Relaxed structures: ZrGeO4

Biaxial strain was applied to ZrGeO4 in the (001) plane. Positive strain is tensile. The atoms and the rest of the lattice relaxed, so that the only stress is the imposed one.

ZrGeO4 (I41/a), -1.5% biaxial strain in the (001) plane, relaxed in HSE06:
{"group": "I4_1/a", "origin": 2, "cell": {"a": 4.789, "c": 10.698}, "sites": [["Ge", "4b", 0, 0.25, 0.625], ["O", "16f", 0.1742, 0.4837, 0.2932], ["Zr", "4a", 0, 0.25, 0.125]]}

ZrGeO4 (I41/a), -0.75% biaxial strain in the (001) plane, relaxed in HSE06:
{"group": "I4_1/a", "origin": 2, "cell": {"a": 4.825, "c": 10.625}, "sites": [["Ge", "4b", 0, 0.25, 0.625], ["O", "16f", 0.1732, 0.4834, 0.2933], ["Zr", "4a", 0, 0.25, 0.125]]}

ZrGeO4 (I41/a), -0.75% biaxial strain in the (001) plane, relaxed in PBEsol:
{"group": "I4_1/a", "origin": 2, "cell": {"a": 4.831, "c": 10.606}, "sites": [["Ge", "4b", 0, 0.25, 0.625], ["O", "16f", 0.1752, 0.4832, 0.2921], ["Zr", "4a", 0, 0.25, 0.125]]}

ZrGeO4 (I41/a), -0.75% biaxial strain in the (001) plane, relaxed in r2SCAN:
{"group": "I4_1/a", "origin": 2, "cell": {"a": 4.836, "c": 10.665}, "sites": [["Ge", "4b", 0, 0.25, 0.625], ["O", "16f", 0.1731, 0.4837, 0.2934], ["Zr", "4a", 0, 0.25, 0.125]]}

ZrGeO4 (I41/a), +0.75% biaxial strain in the (001) plane, relaxed in HSE06:
{"group": "I4_1/a", "origin": 2, "cell": {"a": 4.898, "c": 10.487}, "sites": [["Ge", "4a", 0, 0.25, 0.125], ["O", "16f", 0.1708, 0.4829, 0.7933], ["Zr", "4b", 0, 0.25, 0.625]]}

ZrGeO4 (I41/a), +0.75% biaxial strain in the (001) plane, relaxed in PBEsol:
{"group": "I4_1/a", "origin": 2, "cell": {"a": 4.904, "c": 10.471}, "sites": [["Ge", "4a", 0, 0.25, 0.125], ["O", "16f", 0.1731, 0.4826, 0.7923], ["Zr", "4b", 0, 0.25, 0.625]]}

ZrGeO4 (I41/a), +0.75% biaxial strain in the (001) plane, relaxed in r2SCAN:
{"group": "I4_1/a", "origin": 2, "cell": {"a": 4.909, "c": 10.526}, "sites": [["Ge", "4a", 0, 0.25, 0.125], ["O", "16f", 0.1708, 0.4832, 0.7935], ["Zr", "4b", 0, 0.25, 0.625]]}

ZrGeO4 (I41/a), +1.5% biaxial strain in the (001) plane, relaxed in HSE06:
{"group": "I4_1/a", "origin": 2, "cell": {"a": 4.935, "c": 10.421}, "sites": [["Ge", "4b", 0, 0.25, 0.625], ["O", "16f", 0.1693, 0.4826, 0.2933], ["Zr", "4a", 0, 0.25, 0.125]]}

ZrGeO4 (I41/a), +1.5% biaxial strain in the (001) plane, relaxed in PBEsol:
{"group": "I4_1/a", "origin": 2, "cell": {"a": 4.94, "c": 10.407}, "sites": [["Ge", "4b", 0, 0.25, 0.625], ["O", "16f", 0.1719, 0.4822, 0.2924], ["Zr", "4a", 0, 0.25, 0.125]]}

ZrGeO4 (I41/a), +1.5% biaxial strain in the (001) plane, other dimensions held, relaxed in HSE06:
{"group": "I4_1/a", "origin": 2, "cell": {"a": 4.935, "c": 10.554}, "sites": [["Ge", "4b", 0, 0.25, 0.625], ["O", "16f", 0.1701, 0.4824, 0.2942], ["Zr", "4a", 0, 0.25, 0.125]]}

ZrGeO4 (I41/a), +1.5% biaxial strain in the (001) plane, other dimensions held, relaxed in PBEsol:
{"group": "I4_1/a", "origin": 2, "cell": {"a": 4.94, "c": 10.537}, "sites": [["Ge", "4b", 0, 0.25, 0.625], ["O", "16f", 0.1725, 0.482, 0.2931], ["Zr", "4a", 0, 0.25, 0.125]]}

ZrGeO4 (I41/a), +1.5% biaxial strain in the (001) plane, other dimensions held, relaxed in r2SCAN:
{"group": "I4_1/a", "origin": 2, "cell": {"a": 4.946, "c": 10.594}, "sites": [["Ge", "4a", 0, 0.25, 0.125], ["O", "16f", 0.1702, 0.4827, 0.7943], ["Zr", "4b", 0, 0.25, 0.625]]}
